Crystal record: VCrMoMn (P42/mmc)

VCrMoMn was built from VWMoMn (F-43m) by rearranging the V and W atoms into a pattern of space group P42/mmc, then replacing W by Cr.

How was it computed?
PBEsol: plane-wave DFT (GPAW), gave the structure
SevenNet-l3i5: machine-learned potential, relaxed for itself

Computing times, on virtual CPUs of a shared AMD EPYC server
Method | k-points | One run
PBEsol (GPAW) | 9×9×6 | 4.5 min on 8 CPUs
SevenNet-l3i5 | n/a | under 1 s on 1 CPU
One run is the wall time to compute the 8-atom cell from scratch, at fixed geometry with those k-points, plus any analysis of its bands, orbitals and charges, which differs between methods.

The formation energy's elemental references include antiferromagnetic fcc Mn. The density of states is a broadened average over interpolated bands, and can be 20% or more from the value at the Fermi level itself. Bulk VCrMoMn was computed with parallel spins. At its relaxed geometry under PBEsol, one antiparallel start ends within 15 meV per magnetic atom, so the true order is left open.

Where are the atoms?
{"space_group": "P42/mmc (No. 131)", "abc_angstrom": [4.13, 4.13, 5.836], "angles": [90, 90, 90], "sites": [["V", "2e", 0, 0, 0.25], ["Cr", "2f", 0.5, 0.5, 0.25], ["Mn", "2d", 0.5, 0, 0], ["Mo", "2c", 0, 0.5, 0]]}

What does the calculation predict?
Property | Method and value
Formation energy (eV/atom) | SevenNet-l3i5 gives −0.063
Spin moment per atom (μB) | PBEsol gives 0.02
Volume per atom (Å³) | PBEsol gives 12.44, SevenNet-l3i5 gives 12.91
Bulk modulus (GPa) | SevenNet-l3i5 gives 228
Density of states at E_F (states/eV per atom) | PBEsol gives 0.69

It has no band gap in PBEsol, and the states at the Fermi level are mainly Mn d and Cr d.

What is known of its stability?
At 0 K, SevenNet-l3i5 finds no imaginary vibration in a supercell of 64 atoms.